Relaxed structures: CdTe

In CdTe, one Cd atom in 12 was replaced by Ni or Mo. All runs used one cell of 24 atoms, in which the atoms and the lattice relaxed.

Ni substituting for Cd in CdTe (P3121), 1 in 12, spin-polarized, relaxed in r2SCAN:
24
Lattice="4.5428 -7.7936 -0.0439 4.5428 7.7936 0.0439 0 0.0571 10.3811" pbc="T T T"
Cd 3.473 -1.923 0.012
Cd 1.175 1.989 0.038
Cd 5.624 1.888 0.075
Cd 3.52 5.919 0.063
Te 3.398 -5.805 1.694
Te 5.755 -2.005 1.718
Te 1.228 -1.866 1.806
Te 3.346 1.729 1.891
Cd 4.453 3.888 3.406
Cd 4.453 -3.849 3.515
Ni 1.992 0.019 3.46
Cd 6.775 0.019 3.46
Te 3.346 -1.691 5.03
Te 1.228 1.904 5.115
Te 5.755 2.043 5.203
Te 3.398 5.843 5.227
Cd 5.624 -1.85 6.846
Cd 3.52 -5.88 6.858
Cd 1.175 -1.951 6.882
Cd 3.473 1.961 6.909
Te 4.539 -3.833 8.573
Te 2.26 0.048 8.651
Te 6.809 0.048 8.651
Te 4.539 3.928 8.729

Mo substituting for Cd in CdTe (P3121), 1 in 12, spin-polarized, relaxed in r2SCAN:
24
Lattice="4.3967 -7.7826 -0.1755 4.3967 7.7826 0.1755 0 0.2288 10.5244" pbc="T T T"
Cd 3.484 -1.666 0.016
Cd 5.516 1.658 0.437
Te 3.716 -5.903 1.605
Te 5.653 -1.963 1.777
Te 5.528 5.708 1.869
Te 3.035 1.621 2.059
Cd 4.041 -3.697 3.47
Mo 1.025 0.076 3.508
Cd 6.669 0.076 3.508
Cd 4.041 3.85 3.547
Te 3.035 -1.469 4.958
Te 5.528 -5.555 5.148
Te 5.653 2.116 5.239
Te 3.716 6.055 5.412
Cd 5.516 -1.506 6.58
Cd 3.446 -5.704 7.018
Cd 3.484 1.819 7.001
Cd 1.499 -2.266 7.228
Te 4.335 -3.392 8.483
Te 2.027 0.191 8.77
Te 6.503 0.191 8.77
Te 4.335 3.773 9.058
Cd 1.499 2.647 10.313
Cd 3.446 6.086 10.523

Mo substituting for Cd in CdTe (P3121), 1 in 12, spin-polarized, relaxed in PBEsol:
24
Lattice="4.3325 -7.6617 -0.2038 4.3325 7.6617 0.2038 0 0.2678 10.3353" pbc="T T T"
Cd 3.488 -1.569 0.032
Cd 5.447 1.571 0.529
Te 3.723 -5.847 1.528
Te 5.626 -2.012 1.775
Te 5.47 5.624 1.883
Te 2.949 1.552 2.052
Cd 3.821 -3.653 3.387
Mo 0.986 0.089 3.445
Cd 6.512 0.089 3.445
Cd 3.821 3.831 3.503
Te 2.949 -1.374 4.838
Te 5.47 -5.446 5.007
Te 5.626 2.191 5.115
Te 3.723 6.026 5.362
Cd 5.447 -1.392 6.362
Cd 3.452 -5.614 6.908
Cd 3.488 1.747 6.858
Cd 1.535 -2.281 7.139
Te 4.256 -3.235 8.266
Te 1.941 0.223 8.613
Te 6.342 0.223 8.613
Te 4.256 3.682 8.959
Cd 1.535 2.727 10.087
Cd 3.452 6.061 10.317
